Relaxed structures: V2Cu5Ni

In V2Cu5Ni, every Ni atom was replaced by Fe or Pd. Each began in the structure of V2Cu5Ni, and the atoms and the lattice relaxed within its symmetry.

V2Cu5Ni (P-4m2), unstable to distortion according to a learned potential, relaxed in PBEsol (VASP):
{"group": "P-4m2", "cell": {"a": 4.038, "c": 5.714}, "sites": [["Cu", "1a", 0, 0, 0], ["Cu", "1b", 0.5, 0.5, 0], ["Cu", "1c", 0.5, 0.5, 0.5], ["Cu", "2g", 0, 0.5, 0.7517], ["Ni", "1d", 0, 0, 0.5], ["V", "2g", 0, 0.5, 0.2611]]}

V2Cu5Ni (P-4m2), unstable to distortion according to a learned potential, relaxed in LDA (GPAW):
{"group": "P-4m2", "cell": {"a": 3.993, "c": 5.647}, "sites": [["Cu", "1a", 0, 0, 0], ["Cu", "1b", 0.5, 0.5, 0], ["Cu", "1c", 0.5, 0.5, 0.5], ["Cu", "2g", 0, 0.5, 0.7519], ["Ni", "1d", 0, 0, 0.5], ["V", "2g", 0, 0.5, 0.261]]}

V2Cu5Ni (P-4m2), unstable to distortion according to a learned potential, relaxed in mBEEF (VASP):
{"group": "P-4m2", "cell": {"a": 3.983, "c": 5.869}, "sites": [["Cu", "1a", 0, 0, 0], ["Cu", "1b", 0.5, 0.5, 0], ["Cu", "1c", 0.5, 0.5, 0.5], ["Cu", "2g", 0, 0.5, 0.7509], ["Ni", "1d", 0, 0, 0.5], ["V", "2g", 0, 0.5, 0.2599]]}

V2Cu5Pd (P-4m2), relaxed in LDA (GPAW):
{"group": "P-4m2", "cell": {"a": 3.706, "c": 6.886}, "sites": [["Cu", "1a", 0, 0, 0], ["Cu", "1b", 0.5, 0.5, 0], ["Cu", "1c", 0.5, 0.5, 0.5], ["Cu", "2g", 0, 0.5, 0.7654], ["Pd", "1d", 0, 0, 0.5], ["V", "2g", 0, 0.5, 0.2412]]}

V2Cu5Pd (P-4m2), relaxed in r2SCAN (VASP):
{"group": "P-4m2", "cell": {"a": 3.785, "c": 6.924}, "sites": [["Cu", "1a", 0, 0, 0], ["Cu", "1b", 0.5, 0.5, 0], ["Cu", "1c", 0.5, 0.5, 0.5], ["Cu", "2g", 0, 0.5, 0.7658], ["Pd", "1d", 0, 0, 0.5], ["V", "2g", 0, 0.5, 0.2411]]}

V2Cu5Pd (P-4m2), relaxed in mBEEF (VASP):
{"group": "P-4m2", "cell": {"a": 3.719, "c": 7.09}, "sites": [["Cu", "1a", 0, 0, 0], ["Cu", "1b", 0.5, 0.5, 0], ["Cu", "1c", 0.5, 0.5, 0.5], ["Cu", "2g", 0, 0.5, 0.7681], ["Pd", "1d", 0, 0, 0.5], ["V", "2g", 0, 0.5, 0.2416]]}
